Relaxed structures from a DFT study of Fe on Mo's site in MoS2 (R3m)

They can include metastable forms and reference structures, such as a clean host or a free molecule. Learned potentials proposed many of the starting structures, and made any amorphous part.

A periodic cell (FeMo15S32, charge -2, atomic moments summing to 3.8 μB), relaxed in r2SCAN+rVV10:
48
Lattice="6.3508 -3.6667 -6.1949 0 7.3333 -6.1949 6.3508 3.6667 6.1949" pbc="T T T"
S 4.771 0.936 -7.761
S 3.188 3.674 -7.765
S 6.353 3.678 -7.756
S 6.356 -1.827 -7.717
S 1.54 6.441 -7.691
Mo 4.758 -0.879 -6.196
Mo 7.953 -0.877 -6.197
Mo 6.354 1.847 -6.202
Mo 3.195 1.852 -6.2
Mo 9.514 1.851 -6.199
Mo 4.768 4.59 -6.201
Mo 7.938 4.588 -6.2
Mo 6.354 7.322 -6.2
S 6.356 -1.826 -4.677
S 1.543 6.437 -4.698
S 11.158 6.427 -4.691
S 4.773 0.939 -4.637
S 7.936 0.94 -4.637
S 3.191 3.673 -4.633
S 6.352 3.677 -4.645
S 9.516 3.672 -4.633
S 4.772 6.414 -4.635
S 7.935 6.412 -4.635
S 4.77 -0.917 -1.567
S 7.939 -0.919 -1.565
S 3.17 1.837 -1.551
S 6.356 1.832 -1.552
S 1.586 4.604 -1.566
S 4.761 4.586 -1.552
S 7.949 4.585 -1.552
S 3.167 7.339 -1.569
S 6.354 7.328 -1.554
S 9.543 1.833 -1.549
S 4.81 10.099 -1.5
Mo 3.21 0.006 0
Mo 9.5 0.001 0.001
Mo 7.948 2.749 -0.002
Mo 4.764 2.751 -0.002
Mo 6.355 5.5 -0.002
Mo 4.75 8.212 -0.002
Mo 7.957 8.214 -0.002
Fe 6.362 10.855 0
S 3.171 1.838 1.549
S 6.356 1.831 1.546
S 9.541 1.835 1.549
S 4.76 4.587 1.549
S 7.95 4.587 1.548
S 6.354 7.328 1.551

A periodic cell (FeMo15S32), relaxed in r2SCAN+rVV10:
48
Lattice="6.3508 -3.6667 -6.1949 0 7.3333 -6.1949 6.3508 3.6667 6.1949" pbc="T T T"
S 4.766 0.939 -7.753
S 7.939 0.94 -7.753
S 6.353 -1.805 -7.73
S 6.352 3.687 -7.742
Fe 6.353 -3.414 -6.197
Mo 4.777 -0.89 -6.201
Mo 7.93 -0.889 -6.201
Mo 3.18 1.84 -6.197
Mo 9.526 1.841 -6.197
Mo 6.352 1.851 -6.196
Mo 4.741 4.588 -6.196
Mo 7.962 4.589 -6.196
Mo 3.145 7.331 -6.196
Mo 6.352 7.324 -6.198
Mo 9.558 7.331 -6.197
S 1.41 6.457 -4.766
S 11.296 6.457 -4.766
S 6.353 -1.801 -4.671
S 4.766 0.935 -4.642
S 7.939 0.936 -4.642
S 3.17 3.663 -4.625
S 6.352 3.687 -4.647
S 9.535 3.664 -4.625
S 4.733 6.417 -4.643
S 7.97 6.417 -4.643
S 4.733 -0.918 -1.555
S 7.97 -0.917 -1.555
S 3.157 1.819 -1.561
S 6.352 1.82 -1.553
S 9.548 1.819 -1.561
S 4.754 4.558 -1.555
S 7.951 4.558 -1.555
S 3.183 7.33 -1.573
S 6.352 7.264 -1.571
S 9.522 7.329 -1.573
S 4.943 10.122 -1.43
S 7.763 10.123 -1.431
Mo 4.752 2.73 -0.004
Mo 7.954 2.73 -0.004
Mo 6.352 5.457 0
Mo 4.795 8.153 -0.002
Mo 7.91 8.154 -0.002
S 6.353 1.82 1.545
S 3.158 1.823 1.555
S 9.547 1.822 1.555
S 4.752 4.556 1.552
S 7.953 4.556 1.552
S 6.353 7.265 1.569

A periodic cell (FeMo15S32, atomic moments summing to 2 μB), relaxed in r2SCAN+rVV10:
48
Lattice="6.3508 -3.6667 -6.1949 0 7.3333 -6.1949 6.3508 3.6667 6.1949" pbc="T T T"
S 4.767 0.917 -7.751
S 6.354 3.667 -7.745
Fe 6.352 -3.571 -6.197
Mo 3.178 1.839 -6.198
Mo 6.354 1.832 -6.196
Mo 4.761 4.585 -6.196
Mo 7.948 4.585 -6.196
Mo 3.201 7.33 -6.196
Mo 6.354 7.327 -6.198
Mo 9.508 7.329 -6.197
S 6.354 -1.868 -4.688
S 1.486 6.483 -4.737
S 11.22 6.482 -4.735
S 4.767 0.915 -4.643
S 7.942 0.915 -4.643
S 3.173 3.674 -4.637
S 6.354 3.667 -4.645
S 9.536 3.674 -4.637
S 4.768 6.409 -4.632
S 7.941 6.409 -4.633
S 4.768 -0.925 -1.567
S 7.941 -0.926 -1.567
S 3.182 1.829 -1.558
S 6.355 1.829 -1.561
S 9.528 1.828 -1.558
S 1.591 4.584 -1.557
S 4.764 4.578 -1.558
S 7.945 4.578 -1.558
S 3.183 7.34 -1.563
S 6.354 7.318 -1.566
S 9.525 7.34 -1.563
S 0.003 1.796 -1.513
Mo 4.77 2.745 -0.004
Mo 7.94 2.745 -0.004
Mo 1.607 2.757 -0.004
Mo 11.102 2.757 -0.003
Mo 3.18 5.506 -0.004
Mo 6.355 5.492 -0.004
Mo 4.784 8.217 -0.003
Mo 7.925 8.217 -0.002
S 3.184 1.831 1.555
S 6.355 1.83 1.552
S 9.526 1.831 1.555
S 4.765 4.578 1.55
S 7.945 4.578 1.55
S 6.354 7.315 1.561
S 4.869 2.815 4.734
S 7.838 2.816 4.735

A periodic cell (FeMo15S32, charge +2), relaxed in r2SCAN+rVV10:
48
Lattice="6.3508 -3.6667 -6.1949 0 7.3333 -6.1949 6.3508 3.6667 6.1949" pbc="T T T"
S 6.351 3.664 -7.762
Mo 6.351 1.831 -6.207
Mo 4.76 4.585 -6.211
Mo 7.942 4.585 -6.211
S 6.352 -1.923 -4.722
S 4.763 0.91 -4.656
S 7.94 0.91 -4.656
S 3.168 3.673 -4.66
S 6.351 3.668 -4.655
S 9.534 3.673 -4.66
S 4.763 6.416 -4.653
S 7.94 6.415 -4.653
S 1.514 6.465 -4.723
S 11.19 6.465 -4.724
S 4.763 -0.918 -1.578
S 7.939 -0.919 -1.578
S 3.176 1.834 -1.579
S 6.351 1.838 -1.58
S 9.527 1.833 -1.578
S 1.588 4.576 -1.565
S 4.765 4.579 -1.576
S 7.937 4.579 -1.576
S 11.114 4.576 -1.565
S 3.183 7.336 -1.567
S 6.352 7.33 -1.58
S 9.519 7.337 -1.566
Mo 3.179 0.003 -0.019
Mo 6.351 0.013 -0.019
Mo 9.523 0.003 -0.019
Mo 1.594 2.74 -0.014
Mo 4.765 2.746 -0.018
Mo 7.939 2.746 -0.017
Mo 11.11 2.74 -0.013
Mo 3.186 5.495 -0.015
Mo 6.351 5.498 -0.019
Mo 9.517 5.495 -0.015
Mo 4.775 8.257 -0.018
Mo 7.926 8.258 -0.018
S 3.18 1.833 1.547
S 6.352 1.835 1.543
S 9.524 1.832 1.547
S 4.768 4.581 1.541
S 7.935 4.58 1.541
S 6.351 7.329 1.545
S 4.838 2.797 4.691
S 7.862 2.799 4.691
S 6.352 5.415 4.695
Fe 6.354 3.668 6.179

A periodic cell (FeMo15S32, charge -4), relaxed in r2SCAN+rVV10:
48
Lattice="6.3508 -3.6667 -6.1949 0 7.3333 -6.1949 6.3508 3.6667 6.1949" pbc="T T T"
S 6.382 3.684 -7.748
S 9.558 3.721 -7.697
S 8.005 6.417 -7.698
S 11.415 6.587 -7.348
Mo 7.91 -0.841 -6.273
Mo 3.226 7.27 -6.271
Mo 6.354 1.841 -6.213
Mo 3.217 1.857 -6.207
Mo 9.503 1.85 -6.186
Mo 4.775 4.582 -6.211
Mo 7.944 4.585 -6.154
Mo 6.357 7.309 -6.188
Mo 11.107 4.561 -6.069
Mo 9.504 7.343 -6.068
S 6.326 -1.936 -4.843
S 1.474 6.447 -4.846
S 7.917 0.903 -4.652
S 4.78 0.932 -4.637
S 9.491 3.628 -4.582
S 3.2 3.673 -4.639
S 6.337 3.657 -4.64
S 4.745 6.406 -4.649
S 7.896 6.405 -4.581
S 10.965 6.332 -4.414
S 4.83 -0.94 -1.597
S 3.181 1.839 -1.587
S 12.693 1.937 -1.635
S 11.114 4.611 -1.59
S 1.597 4.66 -1.603
S 9.552 7.321 -1.586
S 8.02 10.023 -1.639
S 6.36 1.823 -1.544
S 9.516 1.784 -1.516
S 4.753 4.596 -1.541
S 7.938 4.584 -1.531
S 6.301 7.353 -1.517
Fe 0.567 0.324 -0.267
Mo 4.753 2.743 -0.017
Mo 7.935 2.739 0.018
Mo 11.055 2.821 -0.026
Mo 6.338 5.5 0.017
Mo 7.972 8.165 -0.027
S 3.135 1.812 1.488
S 7.955 4.592 1.549
S 6.322 1.827 1.552
S 9.539 1.87 1.58
S 4.743 4.562 1.554
S 6.389 7.327 1.577

A periodic cell (FeMo15S32, charge -4, atomic moments summing to 2 μB), relaxed in r2SCAN+rVV10:
48
Lattice="6.3508 -3.6667 -6.1949 0 7.3333 -6.1949 6.3508 3.6667 6.1949" pbc="T T T"
S 7.922 0.923 -7.769
S 6.349 3.665 -7.756
S 9.496 3.656 -7.769
S 7.932 6.4 -7.769
S 6.33 -1.825 -7.715
S 11.161 6.439 -7.677
Mo 7.939 -0.873 -6.196
Mo 6.34 1.832 -6.205
Mo 9.483 1.842 -6.199
Mo 3.208 1.852 -6.203
Mo 1.639 4.519 -6.199
Mo 11.053 4.542 -6.196
Mo 4.764 4.571 -6.202
Mo 7.934 4.576 -6.199
Mo 3.217 7.318 -6.196
Mo 6.362 7.302 -6.195
Mo 9.469 7.321 -6.192
S 6.329 -1.825 -4.681
S 1.568 6.4 -4.69
S 11.158 6.433 -4.708
S 4.766 0.936 -4.626
S 7.919 0.927 -4.629
S 3.199 3.657 -4.625
S 6.348 3.663 -4.649
S 9.496 3.654 -4.627
S 4.774 6.403 -4.636
S 7.931 6.397 -4.62
S 4.774 -0.924 -1.562
S 11.114 4.602 -1.585
S 9.547 7.326 -1.584
S 3.167 1.831 -1.547
S 6.347 1.824 -1.547
S 9.524 1.821 -1.543
S 4.747 4.583 -1.545
S 7.939 4.588 -1.546
S 6.336 7.348 -1.538
S 7.922 10.068 -1.513
Fe 0.387 0.222 -0.005
Mo 4.755 2.743 0
Mo 7.936 2.74 0.001
Mo 11.073 2.818 -0.004
Mo 6.338 5.505 -0.001
S 3.17 1.831 1.549
S 6.346 1.824 1.55
S 9.526 1.823 1.545
S 4.745 4.582 1.545
S 7.943 4.589 1.545
S 6.338 7.349 1.533

A periodic cell (FeMo15S32, charge -4, atomic moments summing to 3.9 μB), relaxed in r2SCAN+rVV10:
48
Lattice="6.3508 -3.6667 -6.1949 0 7.3333 -6.1949 6.3508 3.6667 6.1949" pbc="T T T"
S 6.353 3.674 -7.755
S 6.352 -1.792 -7.735
S 1.611 6.404 -7.736
S 11.106 6.407 -7.726
Mo 3.199 1.846 -6.199
Mo 6.356 1.843 -6.204
Mo 9.505 1.847 -6.198
Mo 1.636 4.55 -6.2
Mo 11.071 4.549 -6.197
Mo 4.759 4.58 -6.201
Mo 7.949 4.579 -6.201
Mo 3.219 7.331 -6.193
Mo 6.356 7.312 -6.201
Mo 9.491 7.333 -6.192
S 6.352 -1.788 -4.658
S 1.608 6.406 -4.656
S 11.102 6.404 -4.658
S 4.771 0.94 -4.631
S 7.934 0.939 -4.629
S 3.195 3.661 -4.617
S 6.353 3.673 -4.648
S 9.51 3.661 -4.616
S 4.775 6.41 -4.632
S 7.936 6.41 -4.63
S 4.77 -0.921 -1.567
S 7.94 -0.922 -1.567
S 3.167 1.822 -1.565
S 9.539 1.821 -1.567
S 1.587 4.601 -1.576
S 4.758 4.59 -1.557
S 7.948 4.587 -1.558
S 11.119 4.6 -1.574
S 3.161 7.325 -1.587
S 9.545 7.323 -1.588
S 6.353 1.836 -1.54
S 6.353 7.351 -1.542
Fe 0.029 0.002 -0.002
Mo 4.735 2.749 -0.001
Mo 7.974 2.747 -0.001
Mo 1.621 2.79 -0.002
Mo 11.084 2.79 -0.002
Mo 6.355 5.507 -0.003
S 6.354 1.836 1.536
S 6.354 7.35 1.537
S 3.168 1.827 1.565
S 9.54 1.827 1.566
S 4.758 4.592 1.554
S 7.949 4.589 1.555

A periodic cell (FeMo15S32, charge -3, atomic moments summing to 4.7 μB), relaxed in r2SCAN+rVV10:
48
Lattice="6.3508 -3.6667 -6.1949 0 7.3333 -6.1949 6.3508 3.6667 6.1949" pbc="T T T"
S 4.774 0.931 -7.766
S 3.195 3.664 -7.764
S 6.354 3.669 -7.762
S 6.354 -1.805 -7.738
S 1.608 6.408 -7.728
S 11.104 6.41 -7.729
Fe 6.35 -3.658 -6.191
Mo 4.755 -0.877 -6.197
Mo 7.953 -0.876 -6.197
Mo 3.203 1.847 -6.202
Mo 6.354 1.842 -6.204
Mo 9.506 1.847 -6.201
Mo 1.625 4.555 -6.198
Mo 4.775 4.581 -6.202
Mo 7.933 4.581 -6.201
Mo 11.084 4.556 -6.197
Mo 3.222 7.328 -6.194
Mo 6.355 7.316 -6.198
Mo 9.488 7.328 -6.193
S 6.354 -1.802 -4.656
S 1.614 6.403 -4.654
S 11.096 6.404 -4.653
S 4.774 0.935 -4.635
S 7.935 0.935 -4.635
S 3.198 3.662 -4.636
S 6.354 3.669 -4.645
S 9.511 3.663 -4.635
S 4.779 6.407 -4.635
S 7.93 6.407 -4.634
S 4.777 -0.922 -1.564
S 7.933 -0.922 -1.564
S 1.585 4.598 -1.57
S 4.762 4.589 -1.552
S 7.946 4.589 -1.552
S 3.163 7.332 -1.569
S 3.17 1.829 -1.546
S 6.354 1.829 -1.549
S 9.537 1.828 -1.547
S 6.354 7.35 -1.547
Mo 4.762 2.751 -0.002
Mo 7.946 2.751 -0.002
Mo 6.354 5.509 -0.002
S 3.171 1.831 1.545
S 6.354 1.831 1.547
S 9.537 1.831 1.545
S 4.76 4.59 1.548
S 7.948 4.59 1.548
S 6.354 7.35 1.541

A periodic cell (FeMo15S32, charge -1, atomic moments summing to 3 μB), relaxed in r2SCAN+rVV10:
48
Lattice="6.3508 -3.6667 -6.1949 0 7.3333 -6.1949 6.3508 3.6667 6.1949" pbc="T T T"
S 3.185 3.671 -7.761
S 6.355 -1.905 -7.671
S 6.354 3.666 -7.749
S 11.186 6.46 -7.668
Mo 3.192 1.843 -6.199
Mo 6.354 1.831 -6.198
Mo 9.517 1.843 -6.199
Mo 4.766 4.585 -6.198
Mo 7.942 4.585 -6.198
Mo 6.355 7.322 -6.199
S 6.355 -1.904 -4.721
S 1.523 6.46 -4.723
S 11.184 6.459 -4.722
S 4.773 0.921 -4.633
S 7.936 0.921 -4.633
S 3.186 3.671 -4.635
S 6.354 3.667 -4.646
S 9.523 3.672 -4.635
S 4.771 6.412 -4.634
S 7.938 6.412 -4.634
S 4.771 -0.922 -1.567
S 7.938 -0.922 -1.567
S 3.186 1.838 -1.558
S 6.354 1.833 -1.555
S 9.524 1.838 -1.558
S 1.585 4.588 -1.567
S 4.763 4.589 -1.553
S 7.946 4.589 -1.554
S 11.123 4.587 -1.567
S 3.172 7.338 -1.566
S 6.354 7.334 -1.558
S 1.522 -0.872 -1.472
Fe 0.003 0.006 -0.003
Mo 3.218 0.014 -0.002
Mo 9.491 0.014 -0.003
Mo 1.621 2.776 -0.002
Mo 4.769 2.753 -0.003
Mo 7.94 2.753 -0.004
Mo 11.088 2.776 -0.002
Mo 6.354 5.504 -0.003
Mo 4.758 8.218 -0.002
Mo 7.95 8.218 -0.002
S 6.355 1.833 1.548
S 4.762 4.59 1.548
S 7.947 4.589 1.547
S 3.188 1.838 1.556
S 9.521 1.838 1.555
S 6.354 7.332 1.556

A periodic cell (FeMo15S32, charge +1, atomic moments summing to 1 μB), relaxed in r2SCAN+rVV10:
48
Lattice="6.3508 -3.6667 -6.1949 0 7.3333 -6.1949 6.3508 3.6667 6.1949" pbc="T T T"
S 6.351 3.675 -7.757
Fe 6.351 -3.548 -6.212
Mo 6.351 1.841 -6.208
Mo 4.751 4.585 -6.208
Mo 7.951 4.585 -6.209
S 6.351 -1.861 -4.708
S 4.763 0.922 -4.657
S 7.94 0.922 -4.657
S 6.351 3.675 -4.655
S 4.747 6.415 -4.654
S 7.956 6.415 -4.655
S 1.464 6.463 -4.744
S 11.238 6.463 -4.744
S 3.167 3.668 -4.648
S 9.536 3.668 -4.648
S 4.748 -0.921 -1.571
S 7.954 -0.921 -1.572
S 3.166 1.824 -1.577
S 6.351 1.826 -1.573
S 9.537 1.824 -1.577
S 1.588 4.593 -1.569
S 4.76 4.568 -1.574
S 7.943 4.568 -1.574
S 11.115 4.593 -1.569
S 3.182 7.334 -1.577
S 6.351 7.298 -1.582
S 9.52 7.334 -1.576
S 0 1.804 -1.525
Mo 3.162 -0.002 -0.017
Mo 6.351 -0.001 -0.017
Mo 9.541 -0.003 -0.017
Mo 4.757 2.737 -0.019
Mo 7.946 2.737 -0.019
Mo 1.584 2.759 -0.019
Mo 11.119 2.76 -0.019
Mo 3.182 5.501 -0.016
Mo 6.351 5.476 -0.018
Mo 9.521 5.501 -0.016
Mo 4.785 8.205 -0.016
Mo 7.918 8.205 -0.016
S 3.167 1.827 1.542
S 6.352 1.828 1.536
S 9.536 1.827 1.542
S 4.76 4.566 1.539
S 7.942 4.566 1.539
S 6.351 7.296 1.55
S 4.886 2.794 4.713
S 7.818 2.794 4.713

A periodic cell (FeMo31S64, charge -2, atomic moments summing to 3.8 μB), relaxed in r2SCAN+rVV10:
96
Lattice="-12.7017 0 0 -6.3508 -11 0 -6.3508 -3.6667 12.3898" pbc="T T T"
Mo -15.851 -10.998 0.005
Mo -9.554 -10.999 0.005
Mo -14.293 -8.254 0.004
Mo -11.11 -8.254 0.004
Mo -7.95 -8.216 0.005
Mo -4.752 -8.216 0.005
Mo -12.702 -5.511 0.004
Mo -9.518 -5.49 0.003
Mo -6.351 -5.49 0.003
Mo -3.185 -5.49 0.003
Mo -14.304 -2.794 0.005
Mo -11.1 -2.793 0.005
Mo -7.939 -2.748 0.003
Mo -4.763 -2.748 0.003
Fe -12.698 -0.135 0.007
Mo -6.351 -0.013 0.004
S -6.351 -9.159 1.533
S -11.157 -0.906 1.511
S -1.548 -0.908 1.514
S -15.888 -9.166 1.553
S -12.702 -9.173 1.554
S -9.515 -9.168 1.553
S -14.295 -6.42 1.556
S -11.109 -6.421 1.556
S -7.936 -6.4 1.563
S -4.766 -6.401 1.564
S -12.702 -3.681 1.556
S -9.518 -3.666 1.568
S -6.351 -3.66 1.556
S -3.185 -3.667 1.569
S -7.939 -0.922 1.566
S -4.765 -0.923 1.566
S -19.053 -10.997 4.633
S -15.879 -11 4.636
S -12.702 -11 4.637
S -9.526 -11 4.636
S -17.466 -8.248 4.635
S -14.291 -8.248 4.637
S -11.114 -8.249 4.637
S -7.938 -8.248 4.635
S -15.878 -5.498 4.639
S -12.702 -5.498 4.638
S -9.526 -5.498 4.639
S -6.351 -5.498 4.638
S -14.29 -2.747 4.636
S -11.114 -2.747 4.636
S -7.938 -2.749 4.639
S -4.764 -2.749 4.639
Mo -19.053 -12.83 6.191
Mo -12.702 -12.831 6.195
Mo -17.466 -10.082 6.19
Mo -14.289 -10.083 6.191
Mo -11.115 -10.083 6.192
Mo -7.938 -10.082 6.19
Mo -15.879 -7.332 6.193
Mo -12.702 -7.332 6.192
Mo -9.526 -7.331 6.193
Mo -6.351 -7.332 6.191
Mo -14.29 -4.582 6.193
Mo -11.114 -4.582 6.193
Mo -7.938 -4.582 6.194
Mo -4.764 -4.582 6.194
Mo -9.526 -1.832 6.193
Mo -3.176 -1.832 6.193
S -19.053 -10.998 7.747
S -15.878 -10.998 7.747
S -9.527 -10.998 7.748
S -17.466 -8.249 7.748
S -14.29 -8.249 7.747
S -11.115 -8.249 7.747
S -7.938 -8.249 7.747
S -12.702 -5.499 7.748
S -14.29 -2.748 7.748
S -11.115 -2.748 7.748
S -12.703 -10.999 7.751
S -15.879 -5.498 7.751
S -9.526 -5.498 7.751
S -6.351 -5.5 7.75
S -7.939 -2.748 7.752
S -4.764 -2.748 7.752
S -22.239 -12.833 10.846
S -19.053 -12.839 10.844
S -15.866 -12.835 10.846
S -20.645 -10.087 10.842
S -17.46 -10.088 10.842
S -14.287 -10.068 10.834
S -11.117 -10.069 10.834
S -19.053 -7.347 10.844
S -15.87 -7.332 10.829
S -12.702 -7.327 10.84
S -9.534 -7.333 10.829
S -14.291 -4.588 10.832
S -11.114 -4.588 10.832
S -12.702 -12.827 10.868
S -17.511 -4.57 10.892
S -7.896 -4.572 10.891

A periodic cell (FeMo31S64, atomic moments summing to 2 μB), relaxed in r2SCAN+rVV10:
96
Lattice="-12.7017 0 0 -6.3508 -11 0 -6.3508 -3.6667 12.3898" pbc="T T T"
Fe -6.346 -10.903 0.001
Mo -14.292 -8.257 0.001
Mo -11.115 -8.256 0.001
Mo -7.952 -8.233 0.001
Mo -4.752 -8.23 0.001
Mo -12.704 -5.509 0
Mo -9.527 -5.492 0
Mo -6.351 -5.495 0
Mo -3.179 -5.494 0
Mo -14.27 -2.783 0.001
Mo -11.13 -2.784 0.001
Mo -7.946 -2.743 0
Mo -4.755 -2.741 0
Mo -9.511 -0.006 0.001
Mo -6.35 -0.006 0
Mo -3.191 -0.006 0.001
S -6.352 -9.196 1.514
S -11.215 -0.855 1.467
S -1.483 -0.851 1.467
S -15.882 -9.169 1.555
S -12.702 -9.171 1.555
S -9.524 -9.169 1.555
S -14.294 -6.422 1.553
S -11.112 -6.422 1.554
S -7.937 -6.411 1.557
S -4.767 -6.41 1.56
S -12.701 -3.683 1.564
S -9.531 -3.658 1.563
S -6.351 -3.662 1.551
S -3.17 -3.657 1.562
S -7.941 -0.921 1.565
S -4.759 -0.92 1.566
S -19.052 -10.994 4.645
S -15.879 -10.996 4.64
S -12.701 -10.996 4.643
S -9.524 -10.996 4.64
S -17.465 -8.245 4.641
S -14.29 -8.245 4.642
S -11.113 -8.245 4.641
S -7.937 -8.245 4.641
S -15.877 -5.495 4.644
S -12.701 -5.496 4.641
S -9.525 -5.495 4.644
S -6.351 -5.496 4.643
S -14.289 -2.743 4.641
S -11.114 -2.743 4.641
S -7.938 -2.746 4.643
S -4.763 -2.746 4.643
Mo -19.053 -12.828 6.196
Mo -15.878 -12.828 6.195
Mo -12.702 -12.829 6.195
Mo -9.526 -12.828 6.195
Mo -17.465 -10.079 6.196
Mo -14.29 -10.079 6.194
Mo -11.114 -10.078 6.194
Mo -7.939 -10.079 6.196
Mo -15.878 -7.329 6.196
Mo -12.702 -7.329 6.195
Mo -9.527 -7.329 6.196
Mo -6.351 -7.33 6.195
Mo -14.29 -4.578 6.195
Mo -11.115 -4.578 6.195
Mo -7.938 -4.578 6.196
Mo -4.765 -4.578 6.195
S -15.877 -10.996 7.749
S -9.527 -10.996 7.749
S -14.29 -8.246 7.75
S -11.114 -8.246 7.75
S -12.702 -5.495 7.749
S -6.351 -5.497 7.75
S -14.29 -2.745 7.749
S -11.114 -2.745 7.749
S -7.939 -2.745 7.749
S -4.763 -2.745 7.749
S -19.053 -10.995 7.75
S -12.702 -10.996 7.75
S -17.465 -8.246 7.75
S -7.939 -8.246 7.75
S -15.879 -5.494 7.752
S -9.525 -5.494 7.752
S -22.232 -12.836 10.837
S -19.053 -12.837 10.837
S -15.874 -12.836 10.837
S -20.644 -10.089 10.839
S -17.462 -10.089 10.838
S -14.288 -10.078 10.835
S -11.117 -10.077 10.832
S -19.051 -7.349 10.828
S -15.882 -7.324 10.829
S -12.701 -7.328 10.84
S -9.519 -7.324 10.83
S -14.292 -4.587 10.827
S -11.109 -4.586 10.826
S -12.702 -12.864 10.879
S -17.565 -4.522 10.927
S -7.834 -4.518 10.927

A periodic cell (FeMo31S64, charge +2), relaxed in r2SCAN+rVV10:
96
Lattice="-12.7017 0 0 -6.3508 -11 0 -6.3508 -3.6667 12.3898" pbc="T T T"
S -6.351 -9.256 1.489
S -11.192 -0.871 1.488
S -1.51 -0.871 1.488
S -15.879 -9.168 1.556
S -12.702 -9.164 1.555
S -9.524 -9.168 1.557
S -14.287 -6.417 1.555
S -11.116 -6.417 1.556
S -7.936 -6.422 1.553
S -4.766 -6.421 1.553
S -12.702 -3.663 1.556
S -9.531 -3.66 1.552
S -6.351 -3.665 1.553
S -3.172 -3.66 1.552
S -7.945 -0.916 1.552
S -4.757 -0.916 1.552
S -19.053 -11 4.649
S -15.879 -11.001 4.643
S -12.702 -11 4.644
S -9.525 -11.001 4.643
S -11.113 -8.25 4.646
S -7.937 -8.25 4.643
S -17.467 -8.25 4.643
S -14.29 -8.25 4.645
S -15.877 -5.499 4.644
S -12.702 -5.499 4.646
S -9.526 -5.499 4.644
S -6.351 -5.5 4.643
S -14.29 -2.747 4.643
S -11.114 -2.747 4.643
S -7.94 -2.749 4.642
S -4.762 -2.748 4.642
Mo -19.052 -12.833 6.199
Mo -15.877 -12.833 6.197
Mo -17.465 -10.083 6.198
Mo -14.29 -10.084 6.198
Mo -11.114 -10.084 6.198
Mo -7.939 -10.083 6.199
Mo -15.878 -7.332 6.198
Mo -12.701 -7.333 6.199
Mo -9.525 -7.332 6.198
Mo -6.351 -7.333 6.197
Mo -14.29 -4.582 6.198
Mo -11.113 -4.582 6.198
Mo -7.938 -4.582 6.196
Mo -4.763 -4.582 6.195
Mo -6.351 -1.833 6.195
Mo -3.175 -1.833 6.197
S -6.351 -5.499 7.749
S -7.939 -2.749 7.749
S -4.763 -2.749 7.749
S -19.052 -10.999 7.752
S -15.877 -11 7.751
S -12.702 -11.003 7.754
S -9.526 -11 7.752
S -14.291 -8.25 7.751
S -11.113 -8.251 7.751
S -17.465 -8.249 7.751
S -7.938 -8.249 7.751
S -15.881 -5.497 7.754
S -12.702 -5.498 7.751
S -9.523 -5.498 7.754
S -14.29 -2.749 7.752
S -11.114 -2.749 7.752
S -22.23 -12.833 10.826
S -19.052 -12.83 10.829
S -15.874 -12.834 10.827
S -20.638 -10.084 10.829
S -17.466 -10.084 10.828
S -14.287 -10.088 10.833
S -11.117 -10.088 10.833
S -19.053 -7.33 10.825
S -15.881 -7.328 10.832
S -12.702 -7.333 10.831
S -9.523 -7.328 10.832
S -14.295 -4.582 10.831
S -11.108 -4.583 10.832
S -12.702 -12.921 10.896
S -17.543 -4.537 10.894
S -7.862 -4.538 10.895
Mo -19.053 -14.66 12.386
Mo -20.64 -11.916 12.386
Mo -17.463 -11.916 12.386
Mo -14.289 -11.919 12.387
Mo -11.114 -11.92 12.386
Mo -22.222 -9.169 12.387
Mo -19.052 -9.165 12.386
Mo -15.884 -9.169 12.387
Mo -12.702 -9.168 12.388
Mo -17.468 -6.413 12.385
Mo -14.292 -6.415 12.386
Mo -11.113 -6.416 12.387
Mo -7.935 -6.413 12.385
Mo -15.881 -3.665 12.385
Mo -9.524 -3.665 12.386
Fe -6.35 -3.665 12.386
